Crystal record: MgZnPt2O6 (R3)

MgZnPt2O6 was built from MgPtO3 (R3c) by replacing 50% of the Mg by Zn in an ordered pattern.

HSE06: hybrid DFT (our DFT code), gave the structure
r2SCAN: meta-GGA DFT (our DFT code), relaxed for itself
MACE-MPA-0: machine-learned potential, relaxed for itself

Computing times, on virtual CPUs of a shared AMD EPYC server
Method | k-points | One run
HSE06 (our DFT code) | 6×6×6 | 93 s on 2 CPUs
r2SCAN (our DFT code) | 6×6×6 | 57 s on 1 CPU
r2SCAN+D3(BJ) (our DFT code) | 6×6×6 | 36 s on 1 CPU
TASK (GPAW) | 6×6×6 | not given
B3PW91 (VASP) | 3×3×3 | not given
MACE-MPA-0 | n/a | under 1 s on 1 CPU
One run is the wall time to compute the 10-atom cell from scratch, at fixed geometry with those k-points, plus any analysis of its bands, orbitals and charges, which differs between methods. Semilocal runs correct the energies, forces and stresses of B3PW91 (VASP) for a coarse k-mesh, and a single run's time leaves them out.

Spin-orbit coupling is left out of the properties listed below, though the crystal holds Pt.

{"space_group": "R3 (No. 146, hexagonal axes)", "abc_angstrom": [5.162, 5.162, 13.558], "angles": [90, 90, 120], "sites": [["O", "9b", 0.042, 0.3615, 0.2742], ["O", "9b", 0.3089, 0.2969, 0.1086], ["Zn", "3a", 0, 0, 0.9891], ["Mg", "3a", 0, 0, 0.498], ["Pt", "3a", 0, 0, 0.2018], ["Pt", "3a", 0, 0, 0.7037]]}

Mg has 6 O at 2.00 to 2.14 Å; Zn has 6 O at 1.98 to 2.25 Å; Pt has 6 O at 2.01 to 2.02 Å.

At 0 K, HSE06 finds no imaginary vibration at the zone centre.

Band gap (eV): HSE06 gives 2.66, r2SCAN gives 1.44
Formation energy (eV/atom): HSE06 gives −1.138, r2SCAN gives −1.278, MACE-MPA-0 gives −1.231
Volume per atom (Å³): HSE06 gives 10.43, r2SCAN gives 10.55, MACE-MPA-0 gives 10.93
Bulk modulus (GPa): MACE-MPA-0 gives 182
Harmonic-mean electron mass (m_e): r2SCAN gives 1.322

In HSE06 the gap is direct.